Relaxed structures: NaBiO3

Films of NaBiO3 with (11-20) faces were cut to different thicknesses. Each has the bulk's composition, and bare surfaces. The in-plane lattice was held at the bulk's, and all atoms relaxed.

NaBiO3 (R-3), relaxed in r2SCAN+rVV10:
{"group": "R-3", "cell": {"a": 5.571, "c": 15.703}, "sites": [["Bi", "6c", 0, 0, 0.1561], ["Na", "6c", 0, 0, 0.3611], ["O", "18f", 0.0176, 0.6312, 0.4246]]}

The (11-20) surface of NaBiO3 (R-3), 5.6 Å film, relaxed in r2SCAN:
20
Lattice="8.3492 0.0207 0 -0.8876 6.1407 0 0 0 18.0672" pbc="T T F"
O 6.008 2.62 6.485
Na -0.04 2.194 6.61
O 0.758 0.111 6.798
O 3.072 6.043 7.095
Na 6.568 4.684 7.553
Bi 4.976 1.572 7.789
O 0.655 3.882 8.182
Bi 1.242 6.044 8.184
O 2.975 1.976 8.457
O 6.397 0.289 8.678
O 5.683 2.813 9.389
O 0.756 1.105 9.61
Bi 1.601 3.178 9.883
O 2.188 5.339 9.885
Bi 7.104 1.529 10.278
Na 4.624 4.558 10.514
O -0.229 3.178 10.972
O 2.973 2.969 11.27
Na 3.771 0.887 11.457
O 6.072 0.482 11.582

The (11-20) surface of NaBiO3 (R-3), 5.6 Å film, relaxed in PBEsol:
20
Lattice="8.3846 0.0002 0 -0.9066 6.1748 0 0 0 18.0672" pbc="T T F"
O 6.011 2.652 6.499
Na -0.076 2.163 6.675
O 0.778 0.094 6.779
O 3.076 6.083 7.093
Na 6.579 4.724 7.493
Bi 4.985 1.586 7.802
O 0.654 3.905 8.169
Bi 1.238 6.068 8.183
O 2.975 1.975 8.469
O 6.454 0.301 8.626
O 5.669 2.786 9.441
O 0.764 1.112 9.598
Bi 1.595 3.195 9.885
O 2.179 5.357 9.898
Bi 7.138 1.502 10.266
Na 4.638 4.538 10.574
O -0.244 3.179 10.975
O 2.961 2.994 11.288
Na 3.815 0.925 11.392
O 6.113 0.436 11.568

The (11-20) surface of NaBiO3 (R-3), 5.6 Å film, relaxed in r2SCAN+rVV10:
20
Lattice="8.2927 0.0598 0 -0.8527 6.0838 0 0 0 18.0672" pbc="T T F"
O 5.985 2.609 6.467
Na -0.008 2.213 6.567
O 0.732 0.125 6.798
O 3.084 5.987 7.088
Na 6.546 4.652 7.588
Bi 4.956 1.572 7.781
O 0.651 3.854 8.191
Bi 1.256 5.998 8.178
O 2.959 1.985 8.442
O 6.338 0.287 8.717
O 5.675 2.845 9.35
O 0.761 1.087 9.625
Bi 1.612 3.157 9.889
O 2.216 5.302 9.876
Bi 7.056 1.56 10.287
Na 4.614 4.564 10.479
O -0.217 3.168 10.979
O 2.988 2.947 11.269
Na 3.728 0.859 11.5
O 6.027 0.523 11.6

The (11-20) surface of NaBiO3 (R-3), 8.4 Å film, relaxed in r2SCAN:
30
Lattice="8.3492 0.0207 0 -0.8876 6.1407 0 0 0 20.8667" pbc="T T F"
O 6.285 2.666 6.59
O 0.132 5.752 6.563
O 3.249 1.452 7.123
Na 0.348 1.898 7.183
Na 6.643 4.768 7.529
Bi 1.779 5.607 7.624
Bi 5.233 1.454 7.716
O 3.9 5.483 7.842
O 1.415 3.666 8.452
O 7.089 0.87 8.687
O 2.045 0.006 9.52
O 4.843 2.177 9.633
O 7.038 3.909 9.776
Na 4.609 4.495 10.049
Bi 0.669 4.274 10.356
Bi 6.792 1.887 10.511
Na 2.853 1.667 10.818
O 0.424 2.252 11.091
O 2.618 3.984 11.234
O 5.417 6.155 11.347
O 0.373 5.291 12.18
O 6.046 2.495 12.415
O 3.562 0.678 13.025
Bi 5.683 0.554 13.242
Bi 2.229 4.708 13.15
Na 0.818 1.393 13.338
Na 7.113 4.264 13.684
O 4.213 4.709 13.744
O 7.33 0.409 14.304
O 1.177 3.495 14.277

The (11-20) surface of NaBiO3 (R-3), 8.4 Å film, relaxed in PBEsol:
30
Lattice="8.3846 0.0002 0 -0.9066 6.1748 0 0 0 20.8667" pbc="T T F"
O 0.121 5.818 6.547
O 6.309 2.646 6.576
O 3.26 1.474 7.137
Na 0.325 1.902 7.177
Na 6.702 4.746 7.502
Bi 1.762 5.66 7.627
Bi 5.255 1.444 7.722
O 3.891 5.509 7.824
O 1.391 3.702 8.424
O 7.108 0.851 8.687
O 2.049 0.008 9.534
O 4.863 2.189 9.643
O 7.055 3.912 9.782
Na 4.604 4.518 10.024
Bi 0.665 4.29 10.351
Bi 6.813 1.885 10.516
Na 2.874 1.657 10.842
O 0.423 2.263 11.085
O 2.615 3.986 11.224
O 5.429 6.167 11.333
O 0.37 5.324 12.18
O 6.087 2.473 12.443
O 3.587 0.666 13.043
Bi 2.223 4.731 13.145
Bi 5.716 0.515 13.24
Na 0.777 1.429 13.365
Na 7.153 4.273 13.69
O 4.218 4.701 13.73
O 7.357 0.357 14.32
O 1.169 3.529 14.291

The (11-20) surface of NaBiO3 (R-3), 8.4 Å film, relaxed in r2SCAN+rVV10:
30
Lattice="8.2927 0.0598 0 -0.8527 6.0838 0 0 0 20.8667" pbc="T T F"
O 6.266 2.658 6.589
O 0.166 5.653 6.558
O 3.23 1.433 7.109
Na 0.379 1.867 7.197
Na 6.604 4.752 7.528
Bi 1.81 5.531 7.625
Bi 5.208 1.455 7.718
O 3.928 5.424 7.856
O 1.457 3.606 8.484
O 7.067 0.875 8.692
O 2.015 0.025 9.501
O 4.812 2.168 9.63
O 7.001 3.907 9.757
Na 4.607 4.474 10.065
Bi 0.676 4.251 10.36
Bi 6.764 1.893 10.507
Na 2.833 1.669 10.802
O 0.439 2.237 11.11
O 2.628 3.975 11.237
O 5.425 6.119 11.365
O 0.373 5.269 12.175
O 5.983 2.537 12.382
O 3.512 0.72 13.011
Bi 2.232 4.689 13.149
Bi 5.631 0.612 13.242
Na 0.836 1.392 13.338
Na 7.061 4.277 13.669
O 4.21 4.71 13.757
O 7.274 0.49 14.309
O 1.174 3.485 14.278

The (11-20) surface of NaBiO3 (R-3), 11.2 Å film, relaxed in r2SCAN:
40
Lattice="8.3492 0.0207 0 -0.8876 6.1407 0 0 0 23.6663" pbc="T T F"
O 6.255 2.6 6.508
O 0.163 5.552 6.6
O 3.195 1.341 7.128
Na 0.459 1.792 7.265
Na 6.583 4.702 7.516
Bi 5.204 1.412 7.654
Bi 1.805 5.481 7.673
O 3.925 5.439 7.865
O 1.535 3.576 8.604
O 7.062 0.861 8.674
O 4.833 2.243 9.514
O 1.105 6.114 9.525
O 7.067 3.967 9.732
Na 4.691 4.552 10.282
Bi 6.758 1.952 10.439
Bi 0.667 4.276 10.438
Na 2.776 1.839 10.525
O 0.385 2.24 11.063
O 2.607 4.097 11.354
O 6.266 0.24 11.537
O 5.814 2.861 12.129
O 0.236 5.125 12.313
O 3.345 0.841 12.603
Na 0.955 1.242 13.141
Bi 5.322 1.149 13.227
Bi 2.176 4.945 13.229
Na 6.501 4.69 13.385
O 4.126 5.275 13.934
O 1.738 3.107 14.141
O 7.247 0.858 14.152
O 5.018 2.241 14.993
O 1.308 5.645 15.062
O 7.267 3.803 15.801
Bi 6.876 1.689 16.012
Bi 1.039 3.74 15.993
Na 4.61 4.54 16.151
Na 3.272 1.289 16.402
O 0.536 1.739 16.539
O 2.68 3.669 17.066
O 5.825 0.501 17.158

The (11-20) surface of NaBiO3 (R-3), 11.2 Å film, relaxed in PBEsol:
40
Lattice="8.3846 0.0002 0 -0.9066 6.1748 0 0 0 23.6663" pbc="T T F"
O 6.282 2.589 6.489
O 0.136 5.65 6.587
O 3.201 1.379 7.129
Na 0.412 1.815 7.245
Na 6.632 4.689 7.488
Bi 5.221 1.416 7.651
Bi 1.775 5.555 7.674
O 3.906 5.48 7.85
O 1.502 3.629 8.569
O 7.071 0.853 8.673
O 4.845 2.277 9.509
O 1.086 6.168 9.544
O 7.078 3.991 9.737
Na 4.683 4.604 10.243
Bi 6.769 1.969 10.437
Bi 0.659 4.306 10.433
Na 2.806 1.845 10.55
O 0.381 2.261 11.042
O 2.604 4.113 11.341
O 6.295 0.232 11.524
O 5.829 2.855 12.142
O 0.228 5.15 12.325
O 3.358 0.827 12.624
Na 0.933 1.243 13.116
Bi 5.354 1.119 13.229
Bi 2.173 4.956 13.234
Na 6.534 4.659 13.423
O 4.139 5.272 13.929
O 1.747 3.095 14.122
O 7.279 0.81 14.157
O 5.053 2.235 14.994
O 1.331 5.633 15.098
O 7.311 3.782 15.817
Bi 6.903 1.672 16.015
Bi 1.058 3.707 15.992
Na 4.585 4.573 16.178
Na 3.327 1.272 16.421
O 0.538 1.709 16.537
O 2.696 3.612 17.08
O 5.842 0.499 17.177

The (11-20) surface of NaBiO3 (R-3), 11.2 Å film, relaxed in r2SCAN+rVV10:
40
Lattice="8.2927 0.0598 0 -0.8527 6.0838 0 0 0 23.6663" pbc="T T F"
O 6.247 2.577 6.516
O 0.212 5.434 6.597
O 3.188 1.308 7.123
Na 0.49 1.75 7.283
Na 6.561 4.671 7.52
Bi 5.19 1.397 7.664
Bi 1.846 5.39 7.68
O 3.961 5.365 7.891
O 1.578 3.502 8.642
O 7.048 0.849 8.686
O 4.812 2.223 9.519
O 1.118 6.058 9.508
O 7.037 3.949 9.72
Na 4.689 4.522 10.285
Bi 6.737 1.942 10.445
Bi 0.679 4.237 10.445
Na 2.759 1.83 10.5
O 0.407 2.207 11.088
O 2.622 4.068 11.357
O 6.232 0.249 11.553
O 5.781 2.883 12.113
O 0.245 5.087 12.309
O 3.313 0.865 12.578
Na 0.961 1.242 13.166
Bi 5.276 1.189 13.222
Bi 2.188 4.918 13.221
Na 6.472 4.693 13.381
O 4.123 5.266 13.947
O 7.201 0.909 14.147
O 1.749 3.098 14.158
O 4.965 2.283 14.98
O 1.289 5.654 15.025
O 7.199 3.851 15.776
Bi 6.822 1.734 16.002
Bi 1.022 3.766 15.986
Na 4.599 4.545 16.146
Na 3.23 1.322 16.383
O 0.532 1.764 16.543
O 2.655 3.722 17.069
O 5.766 0.555 17.15
